Relaxed structures: InAlN2

Superlattices of InAlN2 and InGaN2 were built with (001) interfaces. Each has n planes of Al and then n of Ga, and n was varied. Each stands free: its atoms and lattice relaxed, so the two kinds of layer share one in-plane lattice. The two pure crystals are given unstrained, in the same structure.

In2AlGaN4 (I-4), 1 + 1 superlattice, relaxed in PBE (VASP):
{"group": "I-4", "cell": {"a": 4.783, "c": 9.374}, "sites": [["Al", "2a", 0, 0, 0], ["Ga", "2c", 0, 0.5, 0.25], ["In", "2b", 0, 0, 0.5], ["In", "2d", 0, 0.5, 0.75], ["N", "8g", 0.2076, 0.2439, 0.122]]}

In2AlGaN4 (P2221), 2 + 2 superlattice, relaxed in PBE (VASP):
{"group": "P222_1", "cell": {"a": 4.782, "b": 9.376, "c": 4.783}, "sites": [["Al", "2c", 0, 0.3776, 0.25], ["Ga", "2d", 0.5, 0.1275, 0.25], ["In", "2c", 0, 0.1277, 0.75], ["In", "2d", 0.5, 0.3776, 0.75], ["N", "2a", 0.2862, 0, 0.5], ["N", "2b", 0.2013, 0.5, 0.5], ["N", "4e", 0.2448, 0.2555, 0.0425]]}

In2AlGaN4 (I-4), 3 + 3 superlattice, relaxed in PBE (VASP):
{"group": "I-4", "cell": {"a": 4.784, "c": 28.103}, "sites": [["Al", "2a", 0, 0, 0], ["Al", "4f", 0, 0.5, 0.5817], ["Ga", "2c", 0, 0.5, 0.25], ["Ga", "4e", 0, 0, 0.3349], ["In", "2b", 0, 0, 0.5], ["In", "2d", 0, 0.5, 0.75], ["In", "4e", 0, 0, 0.1648], ["In", "4f", 0, 0.5, 0.0815], ["N", "8g", 0.2008, 0.7494, 0.9592], ["N", "8g", 0.2075, 0.7451, 0.6223], ["N", "8g", 0.2142, 0.7494, 0.2925]]}
